Sb4SeTe5 (P2/m)

The starting structure is that of Sb2Te3 (R-3m), with 1/6 of the Te replaced by Se in one ordered arrangement.

Method
Structure relaxed by PBE+D3(BJ) in the program VASP. Relaxed separately: the machine-learned potential PET-OMat-S+D3(BJ).

Computing times, on virtual CPUs of a shared server
Method | k-points | One run
PBE+D3(BJ) (VASP) | 4×6×3 | 2 min on 1 CPU
r2SCAN (VASP) | 4×6×3 | 4.4 min on 1 CPU
PET-OMat-S+D3(BJ) | n/a | under 1 s on 1 CPU
One run is the wall time to compute the 10-atom cell from scratch, at fixed geometry with those k-points, plus any analysis of its bands, orbitals and charges, which differs between methods.

Structure
data_Sb4SeTe5
_symmetry_space_group_name_H-M 'P2/m'
_symmetry_Int_Tables_number 10
_cell_length_a 7.312
_cell_length_b 4.229
_cell_length_c 10.193
_cell_angle_alpha 90
_cell_angle_beta 103.6
_cell_angle_gamma 90
loop_
_atom_site_label
_atom_site_fract_x
_atom_site_fract_y
_atom_site_fract_z
Se1 0 0 0
Sb1 0.3905 0 0.1938
Sb2 0.097 0.5 0.817
Te1 0.2122 0 0.6441
Te2 0.287 0.5 0.3715
Te3 0.5 0.5 0

Properties
Formation energy (eV/atom): PBE+D3(BJ) gives −0.153, PET-OMat-S+D3(BJ) gives −0.160
Volume per atom (Å³): PBE+D3(BJ) gives 30.63, PET-OMat-S+D3(BJ) gives 30.86
Bulk modulus (GPa): PET-OMat-S+D3(BJ) gives 28

It has no band gap in PBE+D3(BJ).

Stability
At 0 K, PET-OMat-S+D3(BJ) finds no imaginary vibration in a supercell of 80 atoms.